Relaxed structures: HfSiSe

One point defect at a time was put into HfSiSe: Si vacancy; Se vacancy; H interstitial. The perfect cell has 24 atoms. Its lattice was held, and the atoms relaxed.

HfSiSe (P4/nmm), relaxed in PBE (GPAW):
{"group": "P4/nmm", "origin": 2, "cell": {"a": 3.551, "c": 9.151}, "sites": [["Hf", "2c", 0.25, 0.25, 0.2323], ["Se", "2c", 0.25, 0.25, 0.6433], ["Si", "2a", 0.25, 0.75, 0]]}

A neutral Si vacancy in HfSiSe (P4/nmm), 24-atom cell, relaxed in PBE (GPAW):
{"group": "I-4m2", "cell": {"a": 7.101, "c": 18.301}, "sites": [["Hf", "8i", 0, 0.2497, 0.3837], ["Hf", "8i", 0, 0.2574, 0.8833], ["Se", "8i", 0, 0.2467, 0.1755], ["Se", "8i", 0, 0.2501, 0.6798], ["Si", "2b", 0, 0, 0.5], ["Si", "4f", 0, 0.5, 0.0004], ["Si", "8g", 0.2452, 0.2452, 0]]}

A neutral Se vacancy in HfSiSe (P4/nmm), 24-atom cell, relaxed in PBE (GPAW):
{"group": "I4mm", "cell": {"a": 7.101, "c": 18.301}, "sites": [["Hf", "2a", 0, 0, 0.1162], ["Hf", "2a", 0, 0, 0.6167], ["Hf", "4b", 0, 0.5, 0.1167], ["Hf", "8c", 0.2495, 0.2495, 0.8835], ["Se", "2a", 0, 0, 0.8214], ["Se", "4b", 0, 0.5, 0.3217], ["Se", "8c", 0.2483, 0.2483, 0.1795], ["Si", "8d", 0, 0.2491, 0.4992], ["Si", "8d", 0, 0.25, 0.9994]]}

A neutral H interstitial in HfSiSe (P4/nmm), 24-atom cell, relaxed in PBE (GPAW):
25
Lattice="0 7.1012 0 -7.1012 0 0 3.5506 3.5506 9.1506" pbc="T T T"
Si -0.018 3.577 0.097
Hf -5.326 3.577 2.08
Hf -1.813 3.577 2.079
Hf -5.349 7.128 2.06
Hf -1.791 7.128 2.06
Se -3.57 1.794 3.218
Se -0.019 1.803 3.186
Se -3.57 5.361 3.218
Se -0.019 5.352 3.186
Se -1.778 3.577 5.81
Se 1.74 3.577 5.81
Se -1.779 7.128 5.791
Se 1.738 7.128 5.786
Hf -3.57 5.316 6.947
Hf -3.57 8.94 6.947
Hf -0.019 5.367 6.964
Hf -0.019 8.889 6.964
H -3.597 7.128 7.64
Si -3.57 3.577 9.089
Si -0.019 3.577 9.081
Si -1.797 5.349 9.091
Si 1.757 5.348 9.092
Si -0.019 7.128 9.093
Si -1.797 8.907 9.091
Si 1.757 8.908 9.092
